Relaxed structures: Zr3Pd2Al

In Zr3Pd2Al, one Zr atom in 12 (next to 4 Al, 4 Pd and 4 Zr) was replaced by Y, Hf or Ta. All runs used one cell of 24 atoms, in which the atoms and the lattice relaxed.

Zr3Pd2Al (P4/mmm), relaxed in r2SCAN:
{"group": "P4/mmm", "cell": {"a": 3.076, "c": 11.766}, "sites": [["Al", "1d", 0.5, 0.5, 0.5], ["Pd", "2h", 0.5, 0.5, 0.1608], ["Zr", "1a", 0, 0, 0], ["Zr", "2g", 0, 0, 0.3267]]}

Zr3Pd2Al (P4/mmm), relaxed in PBEsol:
{"group": "P4/mmm", "cell": {"a": 3.034, "c": 11.763}, "sites": [["Al", "1d", 0.5, 0.5, 0.5], ["Pd", "2h", 0.5, 0.5, 0.1625], ["Zr", "1a", 0, 0, 0], ["Zr", "2g", 0, 0, 0.3264]]}

Zr3Pd2Al (P4/mmm), relaxed in HSE03:
{"group": "P4/mmm", "cell": {"a": 3.085, "c": 11.707}, "sites": [["Al", "1d", 0.5, 0.5, 0.5], ["Pd", "2h", 0.5, 0.5, 0.1591], ["Zr", "1a", 0, 0, 0], ["Zr", "2g", 0, 0, 0.3268]]}

Zr3Pd2Al (P4/mmm), relaxed in HSE06:
{"group": "P4/mmm", "cell": {"a": 3.086, "c": 11.683}, "sites": [["Al", "1d", 0.5, 0.5, 0.5], ["Pd", "2h", 0.5, 0.5, 0.1581], ["Zr", "1a", 0, 0, 0], ["Zr", "2g", 0, 0, 0.3268]]}

Y substituting for Zr (next to 4 Al, 4 Pd and 4 Zr) in Zr3Pd2Al (P4/mmm), 1 in 12, relaxed in r2SCAN:
{"group": "I4mm", "cell": {"a": 6.247, "c": 23.222}, "sites": [["Al", "8c", 0.2364, 0.2364, 0.7516], ["Pd", "8c", 0.2458, 0.2458, 0.4202], ["Pd", "8c", 0.2482, 0.2482, 0.5783], ["Y", "2a", 0, 0, 0.1628], ["Zr", "2a", 0, 0, 0.3352], ["Zr", "2a", 0, 0, 0.5001], ["Zr", "2a", 0, 0, 0.6621], ["Zr", "2a", 0, 0, 0.8407], ["Zr", "2a", 0, 0, 0.9993], ["Zr", "4b", 0, 0.5, 0.1636], ["Zr", "4b", 0, 0.5, 0.3369], ["Zr", "4b", 0, 0.5, 0.4992]]}

Y substituting for Zr (next to 4 Al, 4 Pd and 4 Zr) in Zr3Pd2Al (P4/mmm), 1 in 12, relaxed in PBEsol:
{"group": "I4mm", "cell": {"a": 6.144, "c": 23.305}, "sites": [["Al", "8c", 0.2414, 0.2414, 0.7515], ["Pd", "8c", 0.2462, 0.2462, 0.5796], ["Pd", "8c", 0.2482, 0.2482, 0.419], ["Y", "2a", 0, 0, 0.1618], ["Zr", "2a", 0, 0, 0.0001], ["Zr", "2a", 0, 0, 0.3364], ["Zr", "2a", 0, 0, 0.4993], ["Zr", "2a", 0, 0, 0.6631], ["Zr", "2a", 0, 0, 0.8398], ["Zr", "4b", 0, 0.5, 0.1632], ["Zr", "4b", 0, 0.5, 0.3371], ["Zr", "4b", 0, 0.5, 0.4993]]}

Y substituting for Zr (next to 4 Al, 4 Pd and 4 Zr) in Zr3Pd2Al (P4/mmm), 1 in 12, relaxed in HSE06 (doubtful: it relaxed to a cell whose proportions differ from the given one's by over 8%):
{"group": "I4mm", "cell": {"a": 6.511, "c": 21.687}, "sites": [["Al", "8c", 0.2246, 0.2246, 0.7516], ["Pd", "8c", 0.2262, 0.2262, 0.4268], ["Pd", "8c", 0.2317, 0.2317, 0.0712], ["Y", "2a", 0, 0, 0.1664], ["Zr", "2a", 0, 0, 0.3355], ["Zr", "2a", 0, 0, 0.5116], ["Zr", "2a", 0, 0, 0.6589], ["Zr", "2a", 0, 0, 0.8436], ["Zr", "2a", 0, 0, 0.9886], ["Zr", "4b", 0, 0.5, 0.1615], ["Zr", "4b", 0, 0.5, 0.3381], ["Zr", "4b", 0, 0.5, 0.4989]]}

Hf substituting for Zr (next to 4 Al, 4 Pd and 4 Zr) in Zr3Pd2Al (P4/mmm), 1 in 12, relaxed in r2SCAN:
{"group": "I4mm", "cell": {"a": 6.145, "c": 23.53}, "sites": [["Al", "8c", 0.2461, 0.2461, 0.2496], ["Hf", "2a", 0, 0, 0.1617], ["Pd", "8c", 0.2489, 0.2489, 0.9194], ["Pd", "8c", 0.2492, 0.2492, 0.0813], ["Zr", "2a", 0, 0, 0.0005], ["Zr", "2a", 0, 0, 0.3376], ["Zr", "2a", 0, 0, 0.5], ["Zr", "2a", 0, 0, 0.6639], ["Zr", "2a", 0, 0, 0.8356], ["Zr", "4b", 0, 0.5, 0.1637], ["Zr", "4b", 0, 0.5, 0.3363], ["Zr", "4b", 0, 0.5, 0.4998]]}

Hf substituting for Zr (next to 4 Al, 4 Pd and 4 Zr) in Zr3Pd2Al (P4/mmm), 1 in 12, relaxed in PBEsol:
{"group": "I4mm", "cell": {"a": 6.062, "c": 23.526}, "sites": [["Al", "8c", 0.2474, 0.2474, 0.2497], ["Hf", "2a", 0, 0, 0.1618], ["Pd", "8c", 0.2493, 0.2493, 0.9187], ["Pd", "8c", 0.2493, 0.2493, 0.0819], ["Zr", "2a", 0, 0, 0.0003], ["Zr", "2a", 0, 0, 0.3375], ["Zr", "2a", 0, 0, 0.5001], ["Zr", "2a", 0, 0, 0.6635], ["Zr", "2a", 0, 0, 0.8362], ["Zr", "4b", 0, 0.5, 0.1635], ["Zr", "4b", 0, 0.5, 0.3365], ["Zr", "4b", 0, 0.5, 0.4998]]}

Hf substituting for Zr (next to 4 Al, 4 Pd and 4 Zr) in Zr3Pd2Al (P4/mmm), 1 in 12, relaxed in HSE06:
{"group": "I4mm", "cell": {"a": 6.161, "c": 23.395}, "sites": [["Al", "8c", 0.2473, 0.2473, 0.2498], ["Hf", "2a", 0, 0, 0.1616], ["Pd", "8c", 0.2489, 0.2489, 0.9206], ["Pd", "8c", 0.2494, 0.2494, 0.08], ["Zr", "2a", 0, 0, 0.0006], ["Zr", "2a", 0, 0, 0.3374], ["Zr", "2a", 0, 0, 0.4999], ["Zr", "2a", 0, 0, 0.6639], ["Zr", "2a", 0, 0, 0.8359], ["Zr", "4b", 0, 0.5, 0.1638], ["Zr", "4b", 0, 0.5, 0.3362], ["Zr", "4b", 0, 0.5, 0.4996]]}

Ta substituting for Zr (next to 4 Al, 4 Pd and 4 Zr) in Zr3Pd2Al (P4/mmm), 1 in 12, relaxed in r2SCAN:
{"group": "I4mm", "cell": {"a": 6.093, "c": 23.654}, "sites": [["Al", "8c", 0.2414, 0.2414, 0.2486], ["Pd", "8c", 0.2459, 0.2459, 0.0823], ["Pd", "8c", 0.2487, 0.2487, 0.919], ["Ta", "2a", 0, 0, 0.1654], ["Zr", "2a", 0, 0, 0.3368], ["Zr", "2a", 0, 0, 0.5007], ["Zr", "2a", 0, 0, 0.6638], ["Zr", "2a", 0, 0, 0.8335], ["Zr", "2a", 0, 0, 0.9999], ["Zr", "4b", 0, 0.5, 0.0007], ["Zr", "4b", 0, 0.5, 0.1634], ["Zr", "4b", 0, 0.5, 0.3362]]}

Ta substituting for Zr (next to 4 Al, 4 Pd and 4 Zr) in Zr3Pd2Al (P4/mmm), 1 in 12, relaxed in PBEsol:
{"group": "I4mm", "cell": {"a": 6.006, "c": 23.687}, "sites": [["Al", "8c", 0.2437, 0.2437, 0.2486], ["Pd", "8c", 0.2459, 0.2459, 0.0829], ["Pd", "8c", 0.2492, 0.2492, 0.9183], ["Ta", "2a", 0, 0, 0.1653], ["Zr", "2a", 0, 0, 0.3366], ["Zr", "2a", 0, 0, 0.5007], ["Zr", "2a", 0, 0, 0.6632], ["Zr", "2a", 0, 0, 0.8343], ["Zr", "2a", 0, 0, 0.9998], ["Zr", "4b", 0, 0.5, 0.0007], ["Zr", "4b", 0, 0.5, 0.1633], ["Zr", "4b", 0, 0.5, 0.3363]]}

Ta substituting for Zr (next to 4 Al, 4 Pd and 4 Zr) in Zr3Pd2Al (P4/mmm), 1 in 12, relaxed in HSE03:
{"group": "I4mm", "cell": {"a": 6.104, "c": 23.565}, "sites": [["Al", "8c", 0.2416, 0.2416, 0.2486], ["Pd", "8c", 0.2462, 0.2462, 0.0816], ["Pd", "8c", 0.2487, 0.2487, 0.9196], ["Ta", "2a", 0, 0, 0.1659], ["Zr", "2a", 0, 0, 0.3363], ["Zr", "2a", 0, 0, 0.5006], ["Zr", "2a", 0, 0, 0.6639], ["Zr", "2a", 0, 0, 0.8333], ["Zr", "2a", 0, 0, 0], ["Zr", "4b", 0, 0.5, 0.0008], ["Zr", "4b", 0, 0.5, 0.1634], ["Zr", "4b", 0, 0.5, 0.3363]]}

Ta substituting for Zr (next to 4 Al, 4 Pd and 4 Zr) in Zr3Pd2Al (P4/mmm), 1 in 12, relaxed in HSE06:
{"group": "I4mm", "cell": {"a": 6.1, "c": 23.546}, "sites": [["Al", "8c", 0.2416, 0.2416, 0.2486], ["Pd", "8c", 0.2465, 0.2465, 0.0813], ["Pd", "8c", 0.2488, 0.2488, 0.9198], ["Ta", "2a", 0, 0, 0.1661], ["Zr", "2a", 0, 0, 0], ["Zr", "2a", 0, 0, 0.3361], ["Zr", "2a", 0, 0, 0.5006], ["Zr", "2a", 0, 0, 0.664], ["Zr", "2a", 0, 0, 0.8333], ["Zr", "4b", 0, 0.5, 0.0009], ["Zr", "4b", 0, 0.5, 0.1634], ["Zr", "4b", 0, 0.5, 0.3364]]}
